Relaxed structures: NaLiScSbS4

In NaLiScSbS4, every Sc atom was replaced by Ga, In or Lu. Each began in the structure of NaLiScSbS4, and the atoms and the lattice relaxed within its symmetry.

NaLiScSbS4 (P2/m), relaxed in HSE06 (VASP):
{"group": "P2/m", "cell": {"a": 6.688, "b": 3.806, "c": 6.723, "beta": 109.08}, "sites": [["Li", "1a", 0, 0, 0], ["Na", "1e", 0.5, 0.5, 0], ["S", "2m", 0.2291, 0, 0.7267], ["S", "2n", 0.2368, 0.5, 0.2614], ["Sb", "1g", 0.5, 0, 0.5], ["Sc", "1f", 0, 0.5, 0.5]]}

NaLiScSbS4 (P2/m), relaxed in r2SCAN (VASP):
{"group": "P2/m", "cell": {"a": 6.697, "b": 3.814, "c": 6.706, "beta": 109.17}, "sites": [["Li", "1a", 0, 0, 0], ["Na", "1f", 0, 0.5, 0.5], ["S", "2m", 0.271, 0, 0.7703], ["S", "2n", 0.2588, 0.5, 0.2356], ["Sb", "1g", 0.5, 0, 0.5], ["Sc", "1e", 0.5, 0.5, 0]]}

NaLiGaSbS4 (P2/m), relaxed in PBEsol (GPAW):
{"group": "P2/m", "cell": {"a": 6.499, "b": 3.712, "c": 6.68, "beta": 108.39}, "sites": [["Ga", "1f", 0, 0.5, 0.5], ["Li", "1a", 0, 0, 0], ["Na", "1e", 0.5, 0.5, 0], ["S", "2m", 0.2147, 0, 0.7228], ["S", "2n", 0.2258, 0.5, 0.2603], ["Sb", "1g", 0.5, 0, 0.5]]}

NaLiGaSbS4 (P2/m), relaxed in r2SCAN (VASP):
{"group": "P2/m", "cell": {"a": 6.553, "b": 3.731, "c": 6.686, "beta": 108.48}, "sites": [["Ga", "1f", 0, 0.5, 0.5], ["Li", "1a", 0, 0, 0], ["Na", "1e", 0.5, 0.5, 0], ["S", "2m", 0.2152, 0, 0.7228], ["S", "2n", 0.2254, 0.5, 0.2608], ["Sb", "1g", 0.5, 0, 0.5]]}

NaLiInSbS4 (P2/m), relaxed in PBEsol (GPAW):
{"group": "P2/m", "cell": {"a": 6.629, "b": 3.823, "c": 6.773, "beta": 109.07}, "sites": [["In", "1f", 0, 0.5, 0.5], ["Li", "1a", 0, 0, 0], ["Na", "1e", 0.5, 0.5, 0], ["S", "2m", 0.2301, 0, 0.7332], ["S", "2n", 0.238, 0.5, 0.2558], ["Sb", "1g", 0.5, 0, 0.5]]}

NaLiInSbS4 (P2/m), relaxed in r2SCAN (VASP):
{"group": "P2/m", "cell": {"a": 6.683, "b": 3.848, "c": 6.798, "beta": 109.11}, "sites": [["In", "1f", 0, 0.5, 0.5], ["Li", "1a", 0, 0, 0], ["Na", "1e", 0.5, 0.5, 0], ["S", "2m", 0.2308, 0, 0.7334], ["S", "2n", 0.2383, 0.5, 0.2562], ["Sb", "1g", 0.5, 0, 0.5]]}

NaLiLuSbS4 (P2/m), relaxed in PBEsol (GPAW):
{"group": "P2/m", "cell": {"a": 6.712, "b": 3.85, "c": 6.754, "beta": 109.34}, "sites": [["Li", "1a", 0, 0, 0], ["Lu", "1e", 0.5, 0.5, 0], ["Na", "1f", 0, 0.5, 0.5], ["S", "2m", 0.2658, 0, 0.7633], ["S", "2n", 0.2568, 0.5, 0.2416], ["Sb", "1g", 0.5, 0, 0.5]]}

NaLiLuSbS4 (P2/m), relaxed in r2SCAN (VASP):
{"group": "P2/m", "cell": {"a": 6.762, "b": 3.884, "c": 6.802, "beta": 109.41}, "sites": [["Li", "1a", 0, 0, 0], ["Lu", "1e", 0.5, 0.5, 0], ["Na", "1f", 0, 0.5, 0.5], ["S", "2m", 0.2654, 0, 0.7626], ["S", "2n", 0.2569, 0.5, 0.2421], ["Sb", "1g", 0.5, 0, 0.5]]}

NaLiGaSbS4 (P2/m), held on the lattice of NaLiScSbS4, relaxed in HSE06 (VASP):
{"group": "P2/m", "cell": {"a": 6.688, "b": 3.806, "c": 6.723, "beta": 109.08}, "sites": [["Ga", "1f", 0, 0.5, 0.5], ["Li", "1a", 0, 0, 0], ["Na", "1e", 0.5, 0.5, 0], ["S", "2m", 0.2153, 0, 0.7187], ["S", "2n", 0.2257, 0.5, 0.2686], ["Sb", "1g", 0.5, 0, 0.5]]}

NaLiGaSbS4 (P2/m), held on the lattice of NaLiScSbS4, relaxed in PBEsol (GPAW):
{"group": "P2/m", "cell": {"a": 6.654, "b": 3.779, "c": 6.657, "beta": 109.07}, "sites": [["Ga", "1e", 0.5, 0.5, 0], ["Li", "1a", 0, 0, 0], ["Na", "1f", 0, 0.5, 0.5], ["S", "2m", 0.2783, 0, 0.785], ["S", "2n", 0.2638, 0.5, 0.2249], ["Sb", "1g", 0.5, 0, 0.5]]}

NaLiGaSbS4 (P2/m), held on the lattice of NaLiScSbS4, relaxed in r2SCAN (VASP):
{"group": "P2/m", "cell": {"a": 6.697, "b": 3.814, "c": 6.706, "beta": 109.17}, "sites": [["Ga", "1e", 0.5, 0.5, 0], ["Li", "1a", 0, 0, 0], ["Na", "1f", 0, 0.5, 0.5], ["S", "2m", 0.2784, 0, 0.7842], ["S", "2n", 0.2656, 0.5, 0.2244], ["Sb", "1g", 0.5, 0, 0.5]]}
